Relaxed structures: HfTiNi2

Films of HfTiNi2 with (100) faces were cut to different thicknesses. Each has the bulk's composition, and bare surfaces. Indices refer to the conventional cell of the ordered crystal (P21/m). The in-plane lattice was held at the bulk's, and all atoms relaxed.

The (100) surface of HfTiNi2 (P21/m), 4.7 Å film, relaxed in r2SCAN:
8
Lattice="4.0025 0 0 0 6.1806 0 0 0 15.7258" pbc="T T F"
Hf 3.002 2.288 6.573
Ti 3.002 5.378 6.617
Ni 1.001 0.636 7.074
Ni 1.001 3.94 7.074
Ni 3.002 0.636 8.651
Ni 3.002 3.94 8.651
Ti 1.001 5.378 9.109
Hf 1.001 2.288 9.153

The (100) surface of HfTiNi2 (P21/m), 4.7 Å film, relaxed in PBEsol:
8
Lattice="3.959 0 0 0 6.1963 0 0 0 15.7258" pbc="T T F"
Hf 2.969 2.294 6.588
Ti 2.969 5.392 6.623
Ni 0.99 0.631 7.086
Ni 0.99 3.957 7.086
Ni 2.969 0.631 8.64
Ni 2.969 3.957 8.64
Hf 0.99 2.294 9.137
Ti 0.99 5.392 9.103

The (100) surface of HfTiNi2 (P21/m), 4.7 Å film, relaxed in r2SCAN+rVV10:
8
Lattice="3.9934 0 0 0 6.1533 0 0 0 15.7258" pbc="T T F"
Hf 2.995 2.278 6.57
Ti 2.995 5.355 6.612
Ni 0.998 0.634 7.075
Ni 0.998 3.922 7.075
Ni 2.995 0.634 8.651
Ni 2.995 3.922 8.651
Ti 0.998 5.355 9.114
Hf 0.998 2.278 9.156

The (100) surface of HfTiNi2 (P21/m), 9.5 Å film, relaxed in r2SCAN:
16
Lattice="4.0025 0 0 0 6.1806 0 0 0 20.4601" pbc="T T F"
Hf 3.002 2.495 6.563
Ti 3.002 5.583 6.596
Ni 1.001 0.835 7.026
Ni 1.001 4.144 7.041
Ni 3.002 0.788 8.619
Ni 3.002 4.145 8.658
Hf 1.001 2.455 9.184
Ti 1.001 5.523 9.162
Hf 3.002 0.517 11.276
Ti 3.002 3.63 11.298
Ni 1.001 2.184 11.841
Ni 1.001 5.008 11.802
Ni 3.002 2.137 13.434
Ni 3.002 5.008 13.419
Hf 1.001 0.477 13.897
Ti 1.001 3.569 13.864

The (100) surface of HfTiNi2 (P21/m), 9.5 Å film, relaxed in PBEsol:
16
Lattice="3.959 0 0 0 6.1963 0 0 0 20.4601" pbc="T T F"
Hf 2.969 2.488 6.607
Ti 2.969 5.584 6.621
Ni 0.99 0.818 7.056
Ni 0.99 4.146 7.07
Ni 2.969 0.762 8.634
Ni 2.969 4.163 8.672
Hf 0.99 2.452 9.196
Ti 0.99 5.523 9.187
Hf 2.969 0.527 11.264
Ti 2.969 3.653 11.274
Ni 0.99 2.218 11.826
Ni 0.99 5.013 11.788
Ni 2.969 2.162 13.404
Ni 2.969 5.029 13.39
Ti 0.99 3.592 13.839
Hf 0.99 0.491 13.853

The (100) surface of HfTiNi2 (P21/m), 9.5 Å film, relaxed in r2SCAN+rVV10:
16
Lattice="3.9934 0 0 0 6.1533 0 0 0 20.4601" pbc="T T F"
Hf 2.995 2.485 6.566
Ti 2.995 5.56 6.599
Ni 0.998 0.833 7.033
Ni 0.998 4.127 7.05
Ni 2.995 0.788 8.623
Ni 2.995 4.127 8.665
Hf 0.998 2.446 9.188
Ti 0.998 5.5 9.168
Hf 2.995 0.513 11.272
Ti 2.995 3.612 11.292
Ni 0.998 2.17 11.837
Ni 0.998 4.985 11.795
Ni 2.995 2.126 13.427
Ni 2.995 4.985 13.41
Hf 0.998 0.474 13.894
Ti 0.998 3.552 13.861

The (100) surface of HfTiNi2 (P21/m), 14.2 Å film, relaxed in r2SCAN:
24
Lattice="4.0025 0 0 0 6.1806 0 0 0 25.1944" pbc="T T F"
Hf 3.002 2.644 6.545
Ti 3.002 5.732 6.573
Ni 1.001 0.983 7.005
Ni 1.001 4.295 7.015
Ni 3.002 0.938 8.596
Ni 3.002 4.291 8.625
Ti 1.001 5.678 9.139
Hf 1.001 2.609 9.164
Hf 3.002 0.717 11.26
Ti 3.002 3.822 11.266
Ni 1.001 5.202 11.749
Ni 1.001 2.382 11.817
Ni 3.002 2.347 13.445
Ni 3.002 5.167 13.377
Hf 1.001 0.651 13.934
Ti 1.001 3.727 13.929
Hf 3.002 4.939 16.031
Ti 3.002 1.871 16.055
Ni 1.001 0.43 16.598
Ni 1.001 3.258 16.57
Ni 3.002 0.385 18.189
Ni 3.002 3.253 18.179
Ti 1.001 1.816 18.621
Hf 1.001 4.905 18.649

The (100) surface of HfTiNi2 (P21/m), 14.2 Å film, relaxed in PBEsol:
24
Lattice="3.959 0 0 0 6.1963 0 0 0 25.1944" pbc="T T F"
Hf 2.969 2.636 6.612
Ti 2.969 5.731 6.617
Ni 0.99 0.964 7.06
Ni 0.99 4.296 7.067
Ni 2.969 0.908 8.633
Ni 2.969 4.305 8.662
Hf 0.99 2.602 9.202
Ti 0.99 5.676 9.182
Hf 2.969 0.717 11.271
Ti 2.969 3.833 11.266
Ni 0.99 2.396 11.826
Ni 0.99 5.205 11.758
Ni 2.969 2.363 13.436
Ni 2.969 5.171 13.368
Hf 0.99 0.654 13.923
Ti 0.99 3.735 13.928
Ti 2.969 1.891 16.012
Hf 2.969 4.965 15.992
Ni 0.99 3.263 16.533
Ni 0.99 0.463 16.561
Ni 2.969 0.407 18.135
Ni 2.969 3.271 18.128
Ti 0.99 1.837 18.577
Hf 0.99 4.932 18.583

The (100) surface of HfTiNi2 (P21/m), 14.2 Å film, relaxed in r2SCAN+rVV10:
24
Lattice="3.9934 0 0 0 6.1533 0 0 0 25.1944" pbc="T T F"
Hf 2.995 2.637 6.556
Ti 2.995 5.712 6.584
Ni 0.998 0.985 7.021
Ni 0.998 4.281 7.032
Ni 2.995 0.941 8.609
Ni 2.995 4.277 8.639
Hf 0.998 2.603 9.175
Ti 0.998 5.658 9.152
Hf 2.995 0.715 11.263
Ti 2.995 3.805 11.267
Ni 0.998 5.179 11.75
Ni 0.998 2.37 11.82
Ni 2.995 2.336 13.444
Ni 2.995 5.145 13.374
Hf 0.998 0.647 13.931
Ti 0.998 3.71 13.928
Ti 2.995 1.857 16.042
Hf 2.995 4.912 16.019
Ni 0.998 0.421 16.586
Ni 0.998 3.238 16.555
Ni 2.995 0.377 18.174
Ni 2.995 3.234 18.162
Ti 0.998 1.803 18.61
Hf 0.998 4.878 18.639
